Orthorhombic Nb4Mo2Si3Ge from first principles

This crystal was modelled from Nb2MoSi2 (P4/mbm) by replacing 25% of the Si by Ge in an ordered pattern.

Method
Structure relaxed by r2SCAN in our DFT code. Relaxed separately: the hybrid HSE06 (our DFT code) and PBEsol (our DFT code).

Computing times, on virtual CPUs of a shared AMD EPYC server
Method | k-points | One run
r2SCAN (our DFT code) | 5×5×9 | 96 s on 1 CPU
PBEsol (our DFT code) | 5×5×9 | 44 s on 1 CPU
SCAN (VASP) | 5×5×9 | not given
HSE06 (our DFT code) | 5×5×9 | 74 s on 6 CPUs
One run is the wall time to compute the 10-atom cell from scratch, at fixed geometry with those k-points, plus any analysis of its bands, orbitals and charges, which differs between methods.

HSE06 tends to make a metal's bands too wide and its moments too large, so a GGA is often nearer to measurement. The density of states is a broadened average over interpolated bands, and can be 20% or more from the value at the Fermi level itself.

Structure
data_Nb4Mo2Si3Ge
_symmetry_space_group_name_H-M 'Amm2'
_symmetry_Int_Tables_number 38
_cell_length_a 3.547
_cell_length_b 9.363
_cell_length_c 9.361
_cell_angle_alpha 90
_cell_angle_beta 90
_cell_angle_gamma 90
loop_
_atom_site_label
_atom_site_fract_x
_atom_site_fract_y
_atom_site_fract_z
Ge1 0.5 0 0.8684
Si1 0.5 0 0.1326
Si2 0.5 0.1301 0.4991
Nb1 0 0 0.6635
Nb2 0 0 0.3306
Nb3 0 0.1719 0.0045
Mo1 0.5 0.2478 0.2489

Stability
At 0 K, PBEsol finds no imaginary vibration at the zone centre.

Properties
Formation energy (eV/atom): r2SCAN gives −0.530, HSE06 gives −0.579, PBEsol gives −0.552
Volume per atom (Å³): r2SCAN gives 15.54, HSE06 gives 15.35, PBEsol gives 15.29
Bulk modulus (GPa): r2SCAN gives 211, PBEsol gives 214
Density of states within 0.4 eV of E_F (states/eV per atom): r2SCAN gives 0.58, HSE06 gives 0.46, PBEsol gives 0.63
Shear modulus (GPa): r2SCAN gives 124, PBEsol gives 122
Debye temperature from elasticity (K): r2SCAN gives 531, PBEsol gives 527

It has no band gap in r2SCAN, and the states at the Fermi level are mainly Nb d and Mo d. It has none in HSE06 either. VdW-DF2 in the program VASP disagrees on the formation energy, giving −0.236 eV/atom.